Relaxed structures from a DFT study of interstitial B in GeTe (R3m)

They can include metastable forms and reference structures, such as a clean host or a free molecule. Learned potentials proposed many of the starting structures, and made any amorphous part.

A periodic cell (BGe25Te25, charge -2, net moment 1 μB), relaxed in HSE06:
51
Lattice="0 0 -10.8076 10.4285 6.0209 -3.6025 0 -12.0418 -3.6025" pbc="T T T"
Te 10.362 -3.528 -16.616
Te 8.363 -7.18 -16.476
Ge 6.297 -8.386 -14.527
Ge 8.388 -4.804 -14.399
Ge 10.423 -1.247 -14.402
Te 4.239 -9.574 -12.989
Te 2.113 -5.986 -12.958
Te 6.336 -5.963 -12.891
Te 8.456 -2.389 -12.84
Te 4.134 -2.422 -12.742
Te 6.381 1.291 -12.74
Ge 1.888 -10.667 -11.032
Ge 4.173 0.02 -10.951
Ge 4.18 -7.304 -10.895
Ge 2.039 -3.573 -10.932
Ge 6.234 -3.639 -10.899
Ge 10.349 -3.576 -10.925
Ge 8.387 0.031 -10.918
Ge 8.283 -7.255 -10.799
Te 4.193 -4.897 -9.409
Te 8.375 -4.789 -9.357
Te 2.073 -1.192 -9.388
Te 6.329 -1.148 -9.381
Te 8.45 2.483 -9.397
Te 2.19 -8.441 -9.323
Te 0.032 -4.802 -9.268
Ge 6.412 1.315 -7.564
Ge 4.204 -2.634 -7.43
Ge 0.053 -2.368 -7.382
Ge 8.266 -2.336 -7.294
Ge 2.106 -5.965 -7.198
Ge 6.208 -5.982 -7.186
Ge 10.365 1.19 -7.197
Te 4.166 0.013 -6.546
Te 0.076 -7.158 -5.684
Te 2.183 -3.525 -5.742
Te 6.276 -3.488 -5.716
Te 8.317 0.04 -5.719
Te 0.112 0.06 -5.74
Te 6.261 3.597 -5.715
Te 4.23 -7.104 -5.629
Te 10.402 3.617 -5.593
Te 2.037 -10.842 -5.539
B 4.185 0.023 -4.413
Ge 2.037 -8.413 -3.696
Ge 4.152 -4.879 -3.713
Ge 2.447 -0.988 -3.715
Ge 8.495 2.514 -3.729
Ge 5.863 -0.937 -3.59
Ge 4.2 1.959 -3.592
Ge 0.003 -0.037 -0.129

A periodic cell (BGe25Te25, charge -3), relaxed in HSE06:
51
Lattice="0 0 -10.8076 10.4285 6.0209 -3.6025 0 -12.0418 -3.6025" pbc="T T T"
Te 8.355 -7.197 -16.496
Ge 2.469 -8.211 -14.477
Ge 8.508 -4.73 -14.494
Ge 5.819 -8.23 -14.428
Ge 4.12 -5.295 -14.434
Te 10.351 1.301 -12.96
Te 6.285 1.315 -12.895
Te 8.386 -2.383 -12.822
Te 4.253 -2.296 -12.788
Te 0.002 -9.637 -12.722
Te 2.029 -6.028 -12.679
Te 6.388 -5.949 -12.697
Ge 2.015 -10.803 -10.935
Ge 0.001 -7.314 -10.938
Ge 4.198 -7.215 -10.937
Ge 8.337 -7.169 -10.948
Ge 1.98 -3.599 -10.906
Ge 6.311 -3.65 -10.944
Ge 4.133 -0.085 -10.931
Ge 10.415 3.523 -10.819
Ge 8.393 -0.017 -10.739
Te 2.074 -8.441 -9.356
Te 4.263 -4.774 -9.358
Te 8.464 -4.756 -9.351
Te 2.124 -1.17 -9.322
Te 6.368 -1.173 -9.219
Te 8.482 2.411 -9.193
Te 4.143 2.354 -9.076
Ge 6.383 -5.954 -7.597
Ge 0.034 -9.623 -7.42
Ge 1.922 -5.892 -7.421
Ge 4.2 -2.498 -7.251
Ge 6.22 1.099 -7.304
Ge 10.339 1.207 -7.333
Ge 8.278 -2.439 -7.203
Te 4.157 -7.24 -6.51
Te 4.223 -0.123 -5.757
Te 6.342 3.658 -5.757
Te 2.208 -10.757 -5.682
Te 0.14 -7.168 -5.68
Te 2.203 -3.657 -5.69
Te 6.294 -3.631 -5.688
Te 8.397 0.005 -5.723
Te 0.051 0.012 -5.616
B 4.178 -7.221 -4.371
Ge 4.207 2.19 -3.815
Ge 8.286 2.467 -3.652
Ge 6.184 -1.178 -3.607
Ge 10.377 5.97 -3.6
Ge 2.104 -1.165 -3.534
Te 0.087 -2.335 -2.013

A periodic cell (BGe25Te25, charge -1), relaxed in HSE06:
51
Lattice="0 0 -10.8076 10.4285 6.0209 -3.6025 0 -12.0418 -3.6025" pbc="T T T"
Te 10.373 -3.56 -16.636
Te 8.342 -7.182 -16.508
Ge 6.292 -8.333 -14.486
Ge 8.39 -4.794 -14.432
Te 4.227 -9.573 -12.983
Te 2.103 -5.998 -12.959
Te 6.309 -5.953 -12.923
Te 8.422 -2.398 -12.868
Te 4.133 -2.405 -12.768
Te 6.384 1.292 -12.728
Ge 1.858 -10.665 -11.03
Ge 4.163 -7.314 -10.904
Ge 2.072 -3.583 -10.917
Ge 6.254 -3.593 -10.881
Ge 10.367 -3.573 -10.885
Ge 4.169 0.013 -10.928
Ge 8.431 0.002 -10.882
Ge 0.005 -7.253 -10.767
Te 4.174 -4.87 -9.431
Te 8.357 -4.791 -9.356
Te 2.07 -1.194 -9.393
Te 6.323 -1.157 -9.379
Te 8.441 2.478 -9.419
Te 2.174 -8.45 -9.329
Te 0.02 -4.815 -9.302
Ge 6.445 1.33 -7.526
Ge 4.193 -2.665 -7.428
Ge 0.069 -2.355 -7.351
Ge 8.249 -2.349 -7.299
Ge 2.113 -5.969 -7.228
Ge 6.223 -5.984 -7.16
Ge 10.351 1.188 -7.167
Ge 8.272 4.776 -7.167
Te 4.18 0.02 -6.555
Te 2.154 -3.54 -5.774
Te 0.083 0.044 -5.773
Te 0.07 -7.185 -5.715
Te 4.205 -7.129 -5.658
Te 6.263 -3.5 -5.722
Te 8.281 0.023 -5.717
Te 6.227 3.576 -5.714
Te 2.051 -10.849 -5.565
Te 10.38 3.605 -5.647
B 4.214 0.038 -4.436
Ge 8.512 2.523 -3.756
Ge 2.088 -8.419 -3.676
Ge 4.16 -4.867 -3.679
Ge 2.454 -0.979 -3.737
Ge 5.915 -0.873 -3.519
Ge 4.279 1.968 -3.524
Ge 0.008 -0.004 -0.111

A periodic cell (BGe25Te25, charge +3), relaxed in DD-RSH-CAM:
51
Lattice="0 0 -10.8076 10.4285 6.0209 -3.6025 0 -12.0418 -3.6025" pbc="T T T"
Ge 8.318 -4.877 -14.675
Ge 10.418 -1.216 -14.634
Ge 2.094 -8.472 -14.412
Te 6.259 -6.064 -12.97
Te 8.526 -2.524 -12.972
Te 4.206 -2.421 -12.984
Te 6.239 1.153 -12.987
Te 0.011 -9.675 -12.916
Te 2.103 -6.041 -12.913
Te 8.318 4.771 -12.922
Ge 4.404 -7.14 -11.118
Ge 10.376 3.389 -11.037
Ge 2.083 -3.666 -10.876
Ge 6.25 -3.631 -10.913
Ge 8.316 -0.091 -10.923
Ge 6.252 3.526 -10.904
Ge 4.21 -0.111 -10.813
Te 0.027 -11.894 -9.371
Te 4.223 -4.851 -9.382
Te 0.023 -4.835 -9.355
Te 8.39 2.372 -9.381
Te 1.919 -8.57 -9.35
Te 6.321 -1.255 -9.338
Te 2.122 -1.243 -9.319
Te 4.204 2.358 -9.309
Te 8.34 -4.869 -9.225
B 0.025 -9.661 -8.716
Ge 2.103 1.141 -7.43
Ge 2.074 -6.108 -7.305
Ge 4.092 -2.495 -7.316
Ge 6.246 1.164 -7.272
Ge 8.36 4.748 -7.316
Ge 6.154 -6.127 -7.241
Ge 8.28 -2.488 -7.224
Ge 10.392 1.227 -7.207
Ge 0.023 -9.666 -6.654
Te 2.071 -3.678 -5.78
Te 4.208 -0.036 -5.756
Te 6.293 3.601 -5.779
Te 4.158 -7.277 -5.72
Te 0.025 -7.177 -5.673
Te 6.243 -3.683 -5.721
Te 8.365 -0.016 -5.717
Ge 6.072 -1.202 -3.841
Ge 4.131 -4.846 -3.701
Ge 2.039 -1.26 -3.719
Ge 8.271 2.317 -3.715
Ge 4.128 2.371 -3.703
Ge 10.367 5.94 -3.619
Te 0.026 -2.394 -2.133
Te 2.174 1.128 -2.076

A periodic cell (BGe25Te25, charge +2, net moment 1 μB), relaxed in DD-RSH-CAM:
51
Lattice="0 0 -10.8076 10.4285 6.0209 -3.6025 0 -12.0418 -3.6025" pbc="T T T"
Ge 8.223 -4.932 -14.618
Te 8.52 -2.523 -12.986
Te 4.216 -2.422 -12.991
Te 6.248 1.16 -12.992
Te 0.02 -9.668 -12.915
Te 6.211 -6.089 -12.938
Te 2.123 -6.043 -12.919
Te 8.321 4.776 -12.924
Ge 0.033 -7.24 -11.038
Ge 4.249 -7.229 -11.031
Ge 10.382 3.423 -11.024
Ge 2.086 -3.662 -10.869
Ge 6.244 -3.65 -10.915
Ge 8.326 -0.097 -10.93
Ge 6.255 3.557 -10.927
Ge 4.217 -0.096 -10.819
Ge 10.422 -3.662 -10.27
Te 0.027 -11.899 -9.383
Te 1.937 -8.56 -9.368
Te 4.217 -4.852 -9.37
Te 8.393 2.382 -9.39
Te 0.029 -4.83 -9.348
Te 6.328 -1.26 -9.342
Te 2.132 -1.235 -9.331
Te 4.212 2.377 -9.316
Te 8.308 -4.884 -9.172
B 0.011 -9.671 -8.727
Ge 2.126 1.175 -7.435
Ge 2.083 -6.105 -7.303
Ge 6.184 -6.112 -7.264
Ge 4.101 -2.498 -7.327
Ge 6.255 1.163 -7.267
Ge 8.339 4.754 -7.314
Ge 8.293 -2.504 -7.236
Ge 10.408 1.225 -7.214
Te 2.082 -3.673 -5.787
Te 4.218 -0.033 -5.75
Te 6.288 3.598 -5.766
Te 4.174 -7.268 -5.701
Te 0.023 -7.182 -5.672
Te 6.25 -3.683 -5.722
Te 8.376 -0.011 -5.729
Ge 6.105 -1.218 -3.825
Ge 4.16 -4.856 -3.724
Ge 2.039 -1.244 -3.729
Ge 8.272 2.326 -3.728
Ge 4.136 2.38 -3.699
Ge 2.113 -8.461 -3.631
Ge 10.359 5.958 -3.633
Te 0.026 -2.383 -2.139
Te 2.17 1.129 -2.073

A periodic cell (BGe25Te25, charge +1), relaxed in DD-RSH-CAM:
51
Lattice="0 0 -10.8076 10.4285 6.0209 -3.6025 0 -12.0418 -3.6025" pbc="T T T"
Te 10.414 -3.621 -16.57
Ge 10.3 -1.18 -14.522
Ge 8.276 -4.811 -14.446
Te 10.4 -6.016 -12.952
Te 2.111 -6.023 -12.926
Te 6.255 -6.009 -12.917
Te 4.187 -2.364 -12.936
Te 8.308 -2.348 -12.918
Te 10.346 1.197 -12.931
Te 8.306 4.747 -12.931
Te 4.112 -9.629 -12.803
B 6.279 1.233 -11.649
Ge 4.144 -7.24 -10.876
Ge 8.307 -7.205 -10.897
Ge 6.233 -3.713 -10.909
Ge 1.999 -3.644 -10.802
Ge 10.426 -3.636 -10.847
Ge 4.551 0.223 -10.838
Ge 8.028 0.17 -10.739
Ge 6.245 3.262 -10.731
Te 2.022 -8.4 -9.43
Te 4.162 -4.833 -9.364
Te 8.36 -4.803 -9.323
Te 2.022 -1.24 -9.267
Te 6.231 -1.256 -9.202
Te 8.407 2.438 -9.167
Ge 3.876 -9.523 -7.396
Ge 0.117 -2.346 -7.394
Ge 6.221 -6.148 -7.316
Ge 4.098 -2.445 -7.286
Ge 8.317 -2.425 -7.27
Ge 2.02 1.163 -7.28
Ge 6.256 1.207 -7.338
Ge 2.051 -6.082 -7.24
Te 6.243 -3.688 -5.824
Te 4.146 -0.018 -5.805
Te 8.365 0.021 -5.774
Te 6.285 3.619 -5.772
Te 4.21 -7.282 -5.711
Te 0.01 -7.23 -5.707
Te 2.08 -3.65 -5.749
Ge 8.549 2.534 -3.93
Ge 6.204 -1.515 -3.798
Ge 1.982 -8.399 -3.712
Ge 0.004 -4.857 -3.691
Ge 2.15 -1.174 -3.746
Ge 4.146 -4.805 -3.64
Ge 10.36 5.961 -3.601
Te 6.272 1.213 -2.955
Te 0.075 -2.365 -2.222
Te 2.132 1.181 -2.129

A periodic cell (BGe25Te25, net moment 1 μB), relaxed in DD-RSH-CAM:
51
Lattice="0 0 -10.8076 10.4285 6.0209 -3.6025 0 -12.0418 -3.6025" pbc="T T T"
Te 8.316 -7.197 -16.508
Te 10.335 -3.665 -16.512
Ge 4.52 -4.653 -14.493
Ge 7.992 -4.631 -14.327
Ge 6.275 -1.658 -14.326
Te 2.021 -6.097 -12.856
Te 6.255 1.188 -12.88
Te 10.393 1.17 -12.913
Te 6.198 -6.108 -12.779
Te 4.103 -2.472 -12.777
Te 8.417 -2.402 -12.735
Ge 0.124 -7.195 -10.976
Ge 4.11 -7.289 -10.896
Ge 2.033 -3.693 -10.893
Ge 6.244 -3.657 -10.929
Ge 4.14 -0.058 -10.875
Ge 8.331 0.005 -10.886
Ge 6.225 3.482 -10.895
Te 4.127 -4.885 -9.383
Te 8.374 -4.844 -9.367
Te 1.998 -1.223 -9.41
Te 6.282 -1.222 -9.366
Te 2.079 -8.496 -9.313
Te 4.157 2.355 -9.348
Te 8.356 2.387 -9.308
Ge 8.525 -2.341 -7.522
Ge 6.228 -6.36 -7.408
Ge 3.897 -2.324 -7.408
Ge 0.033 -9.702 -7.287
Ge 2.135 -6.03 -7.348
Ge 10.301 -6.036 -7.304
Ge 6.219 1.047 -7.305
Ge 8.31 4.758 -7.273
Ge 0.002 -2.469 -7.229
Ge 2.056 1.106 -7.195
Ge 10.337 1.103 -7.181
Te 6.247 -3.658 -6.55
Te 0.071 -7.22 -5.807
Te 6.227 3.49 -5.809
Te 4.192 -7.215 -5.734
Te 2.136 -3.661 -5.737
Te 0.017 -0.055 -5.674
Te 4.221 -0.095 -5.703
Te 8.287 -0.114 -5.705
Te 10.41 3.57 -5.746
B 6.273 -3.639 -4.431
Ge 1.993 -1.226 -3.694
Ge 1.983 -8.515 -3.577
Ge 4.154 2.382 -3.627
Ge 8.274 2.377 -3.597
Te 2.108 1.163 -2.102

A periodic cell (BGe25Te25, charge -1, net moment 2 μB), relaxed in DD-RSH-CAM:
51
Lattice="0 0 -10.8076 10.4285 6.0209 -3.6025 0 -12.0418 -3.6025" pbc="T T T"
Te 10.365 -3.533 -16.604
Te 8.358 -7.182 -16.491
Ge 6.282 -8.39 -14.526
Ge 8.387 -4.806 -14.415
Te 4.235 -9.58 -12.98
Te 2.109 -5.986 -12.954
Te 6.324 -5.974 -12.893
Te 8.427 -2.386 -12.853
Te 4.149 -2.437 -12.76
Te 6.357 1.276 -12.757
Ge 1.882 -10.682 -11.02
Ge 4.194 0.029 -10.959
Ge 4.186 -7.299 -10.914
Ge 2.038 -3.597 -10.904
Ge 6.252 -3.627 -10.888
Ge 10.35 -3.552 -10.933
Ge 8.376 0.022 -10.92
Ge 0.003 -7.269 -10.817
Te 4.194 -4.892 -9.399
Te 8.374 -4.792 -9.352
Te 2.073 -1.192 -9.378
Te 6.321 -1.149 -9.375
Te 8.452 2.486 -9.407
Te 2.185 -8.441 -9.306
Te 0.027 -4.803 -9.287
Ge 6.461 1.339 -7.549
Ge 4.188 -2.638 -7.419
Ge 0.072 -2.353 -7.366
Ge 8.273 -2.337 -7.308
Ge 2.101 -5.964 -7.21
Ge 6.21 -5.977 -7.213
Ge 10.37 1.209 -7.21
Ge 8.3 4.785 -7.213
Te 4.197 0.031 -6.543
Te 0.061 -7.163 -5.685
Te 2.162 -3.518 -5.715
Te 6.274 -3.499 -5.701
Te 0.106 0.04 -5.714
Te 8.311 0.038 -5.717
Te 6.256 3.592 -5.717
Te 2.033 -10.82 -5.554
Te 4.217 -7.135 -5.648
Te 10.415 3.624 -5.604
B 4.198 0.031 -4.409
Ge 8.485 2.508 -3.756
Ge 2.057 -8.404 -3.683
Ge 4.167 -4.889 -3.726
Ge 2.464 -0.97 -3.66
Ge 10.403 5.995 -3.7
Ge 5.89 -1.004 -3.595
Ge 4.15 2.012 -3.593

A periodic cell (BGe25Te25, charge -2, net moment 1 μB), relaxed in DD-RSH-CAM:
51
Lattice="0 0 -10.8076 10.4285 6.0209 -3.6025 0 -12.0418 -3.6025" pbc="T T T"
Te 10.356 -3.526 -16.602
Te 8.362 -7.179 -16.461
Ge 6.3 -8.382 -14.538
Ge 8.387 -4.807 -14.416
Ge 10.423 -1.244 -14.421
Te 4.24 -9.573 -12.972
Te 2.115 -5.982 -12.943
Te 6.334 -5.963 -12.874
Te 8.439 -2.381 -12.838
Te 4.133 -2.428 -12.731
Te 6.385 1.293 -12.734
Ge 1.886 -10.664 -11.042
Ge 4.173 0.02 -10.958
Ge 4.179 -7.307 -10.909
Ge 2.039 -3.577 -10.94
Ge 6.236 -3.639 -10.909
Ge 10.35 -3.577 -10.942
Ge 8.392 0.032 -10.93
Ge 8.276 -7.254 -10.815
Te 4.191 -4.903 -9.395
Te 2.072 -1.192 -9.369
Te 6.33 -1.147 -9.365
Te 8.454 2.485 -9.381
Te 2.191 -8.441 -9.304
Te 0.032 -4.803 -9.253
Te 8.379 -4.789 -9.342
Ge 6.416 1.318 -7.576
Ge 4.206 -2.638 -7.44
Ge 0.054 -2.367 -7.4
Ge 8.264 -2.335 -7.309
Ge 2.103 -5.965 -7.215
Ge 6.209 -5.982 -7.205
Ge 10.362 1.183 -7.213
Te 4.163 0.011 -6.55
Te 0.075 -7.161 -5.668
Te 2.182 -3.519 -5.721
Te 6.278 -3.486 -5.697
Te 8.314 0.038 -5.698
Te 0.117 0.057 -5.719
Te 6.26 3.596 -5.694
Te 4.23 -7.123 -5.627
Te 10.423 3.628 -5.597
Te 2.032 -10.839 -5.528
B 4.185 0.023 -4.415
Ge 2.038 -8.41 -3.706
Ge 4.152 -4.878 -3.731
Ge 2.443 -0.99 -3.723
Ge 8.496 2.514 -3.745
Ge 5.867 -0.945 -3.603
Ge 4.195 1.966 -3.605
Ge 0 -0.034 -0.137

A periodic cell (BGe25Te25, charge -3), relaxed in DD-RSH-CAM:
51
Lattice="0 0 -10.8076 10.4285 6.0209 -3.6025 0 -12.0418 -3.6025" pbc="T T T"
Te 8.355 -7.199 -16.47
Ge 2.466 -8.21 -14.492
Ge 8.504 -4.731 -14.52
Ge 10.425 -1.29 -14.543
Ge 5.834 -8.239 -14.438
Ge 4.118 -5.272 -14.445
Te 6.289 1.309 -12.867
Te 10.34 1.298 -12.947
Te 8.376 -2.384 -12.808
Te 4.252 -2.321 -12.793
Te 0.023 -9.628 -12.733
Te 2.023 -6.023 -12.676
Te 6.39 -5.946 -12.703
Ge 4.204 -7.213 -10.951
Ge 8.346 -7.176 -10.952
Ge 4.135 -0.081 -10.95
Ge 2.019 -10.806 -10.935
Ge 1.992 -3.594 -10.908
Ge 6.311 -3.635 -10.945
Ge 8.388 -0.024 -10.763
Ge 10.407 3.528 -10.847
Te 2.089 -8.431 -9.331
Te 6.334 -8.382 -9.336
Te 4.26 -4.784 -9.336
Te 8.471 -4.754 -9.34
Te 2.123 -1.161 -9.3
Te 6.36 -1.175 -9.201
Te 8.46 2.419 -9.199
Te 4.144 2.347 -9.075
Ge 6.398 -5.947 -7.604
Ge 0.044 -9.616 -7.447
Ge 1.914 -5.886 -7.42
Ge 10.344 1.207 -7.351
Ge 4.195 -2.505 -7.265
Ge 6.227 1.11 -7.306
Ge 8.28 -2.445 -7.219
Te 4.155 -7.242 -6.522
Te 2.204 -10.757 -5.658
Te 0.14 -7.169 -5.656
Te 2.201 -3.658 -5.662
Te 6.291 -3.632 -5.664
Te 4.221 -0.131 -5.747
Te 8.399 0.003 -5.704
Te 0.046 0.006 -5.601
B 4.188 -7.213 -4.376
Ge 4.21 2.176 -3.812
Ge 8.277 2.467 -3.666
Ge 2.101 -1.168 -3.56
Ge 6.184 -1.189 -3.634
Ge 10.371 5.972 -3.616
Te 0.08 -2.337 -1.999

A periodic cell (BGe25Te25, charge -1), relaxed in DD-RSH-CAM:
51
Lattice="0 0 -10.8076 10.4285 6.0209 -3.6025 0 -12.0418 -3.6025" pbc="T T T"
Te 10.367 -3.557 -16.622
Te 8.341 -7.181 -16.491
Ge 6.294 -8.33 -14.499
Ge 8.391 -4.796 -14.447
Te 4.229 -9.574 -12.968
Te 2.104 -5.995 -12.945
Te 6.308 -5.95 -12.906
Te 8.411 -2.39 -12.86
Te 4.131 -2.41 -12.757
Te 6.389 1.295 -12.72
Ge 1.858 -10.664 -11.039
Ge 4.163 -7.317 -10.919
Ge 2.07 -3.585 -10.926
Ge 6.256 -3.592 -10.892
Ge 10.367 -3.574 -10.903
Ge 4.169 0.013 -10.938
Ge 8.434 0.002 -10.895
Ge 0.006 -7.252 -10.782
Ge 8.266 -7.262 -10.784
Te 4.173 -4.877 -9.417
Te 2.068 -1.195 -9.374
Te 6.324 -1.155 -9.364
Te 8.445 2.481 -9.402
Te 2.177 -8.448 -9.312
Te 0.02 -4.816 -9.285
Te 8.36 -4.792 -9.342
Ge 6.447 1.332 -7.539
Ge 4.194 -2.667 -7.437
Ge 0.07 -2.354 -7.369
Ge 8.247 -2.348 -7.315
Ge 2.111 -5.968 -7.243
Ge 6.225 -5.984 -7.175
Ge 10.35 1.18 -7.182
Te 4.174 0.017 -6.562
Te 2.152 -3.532 -5.753
Te 0.089 0.04 -5.752
Te 0.072 -7.188 -5.699
Te 4.206 -7.144 -5.651
Te 6.266 -3.498 -5.705
Te 8.279 0.024 -5.697
Te 6.227 3.574 -5.694
Te 10.401 3.616 -5.651
Te 2.046 -10.848 -5.553
B 4.212 0.037 -4.439
Ge 8.511 2.523 -3.769
Ge 2.09 -8.417 -3.687
Ge 4.159 -4.867 -3.697
Ge 2.449 -0.982 -3.744
Ge 5.918 -0.882 -3.539
Ge 4.273 1.975 -3.542
Ge 0.005 -0.004 -0.121

A periodic cell (BGe25Te25, charge -2, net moment 1 μB), relaxed in HSE06:
51
Lattice="0 0 -10.8076 10.4285 6.0209 -3.6025 0 -12.0418 -3.6025" pbc="T T T"
Te 8.321 -7.183 -16.53
Te 10.392 -3.62 -16.398
Ge 2.452 -8.208 -14.509
Ge 8.497 -4.712 -14.526
Ge 10.425 -1.234 -14.548
Ge 5.859 -8.156 -14.39
Ge 4.203 -5.275 -14.395
Te 10.372 1.287 -13.01
Te 8.357 -2.358 -12.88
Te 6.273 1.329 -12.926
Te 4.233 -2.292 -12.84
Te 2.043 -6.017 -12.737
Te 6.369 -5.934 -12.738
Ge 2.042 -10.807 -10.936
Ge 4.178 -7.203 -10.946
Ge 8.384 -7.187 -10.929
Ge 2.036 -3.586 -10.904
Ge 6.298 -3.57 -10.93
Ge 4.15 -0.079 -10.918
Ge 8.394 0.012 -10.798
Ge 10.424 3.575 -10.79
Te 2.066 -8.428 -9.412
Te 4.235 -4.744 -9.386
Te 8.451 -4.735 -9.387
Te 2.104 -1.17 -9.354
Te 6.341 -1.151 -9.289
Te 8.462 2.418 -9.239
Te 4.138 2.389 -9.132
Ge 6.407 -5.923 -7.559
Ge 0.054 -9.585 -7.385
Ge 1.892 -5.869 -7.442
Ge 4.176 -2.475 -7.284
Ge 6.244 1.17 -7.303
Ge 10.336 1.238 -7.311
Ge 10.371 -6.039 -7.194
Ge 8.29 -2.423 -7.184
Te 4.163 -7.214 -6.535
Te 4.203 -0.057 -5.813
Te 8.362 0.033 -5.755
Te 6.338 3.65 -5.787
Te 2.172 -10.739 -5.74
Te 0.112 -7.164 -5.736
Te 2.172 -3.647 -5.722
Te 6.269 -3.631 -5.722
Te 0.04 0.02 -5.672
B 4.182 -7.204 -4.406
Ge 4.199 2.188 -3.837
Ge 8.273 2.478 -3.69
Ge 6.205 -1.157 -3.583
Ge 2.118 -1.143 -3.597
Te 0.071 -2.339 -2.09

A periodic cell (BGe25Te25, charge -2, atomic moments summing to 0.6 μB), relaxed in r2SCAN+rVV10:
51
Lattice="0 0 -10.8076 10.4285 6.0209 -3.6025 0 -12.0418 -3.6025" pbc="T T T"
Te 8.314 -7.189 -16.513
Te 10.413 -3.601 -16.406
Ge 2.446 -8.212 -14.527
Ge 8.493 -4.715 -14.545
Ge 5.864 -8.169 -14.406
Ge 4.195 -5.263 -14.409
Te 10.368 1.292 -13.003
Te 8.36 -2.363 -12.866
Te 6.276 1.331 -12.91
Te 4.233 -2.299 -12.838
Te 2.036 -6.019 -12.738
Te 6.378 -5.934 -12.742
Ge 4.173 -7.205 -10.95
Ge 2.041 -10.802 -10.94
Ge -0.001 -7.258 -10.944
Ge 8.389 -7.19 -10.93
Ge 2.036 -3.594 -10.909
Ge 6.302 -3.569 -10.936
Ge 4.149 -0.063 -10.924
Ge 8.384 0.009 -10.806
Ge 10.419 3.573 -10.806
Te 2.072 -8.418 -9.386
Te 6.335 -8.381 -9.378
Te 4.24 -4.75 -9.38
Te 8.458 -4.735 -9.385
Te 2.115 -1.169 -9.349
Te 6.335 -1.151 -9.282
Te 8.447 2.433 -9.242
Te 4.138 2.39 -9.135
Ge 6.416 -5.91 -7.576
Ge 0.054 -9.592 -7.396
Ge 1.886 -5.851 -7.428
Ge 4.175 -2.486 -7.292
Ge 6.238 1.172 -7.305
Ge 10.347 1.236 -7.326
Ge 10.361 -6.042 -7.201
Ge 8.277 -2.437 -7.199
Te 4.166 -7.211 -6.548
Te 4.197 -0.072 -5.798
Te 2.18 -10.741 -5.723
Te 0.117 -7.168 -5.723
Te 2.187 -3.626 -5.704
Te 6.261 -3.631 -5.702
Te 0.034 0.016 -5.661
Te 8.377 0.03 -5.745
B 4.185 -7.202 -4.413
Ge 4.202 2.181 -3.827
Ge 8.266 2.476 -3.695
Ge 6.205 -1.166 -3.593
Ge 2.104 -1.146 -3.605
Te 0.076 -2.342 -2.076
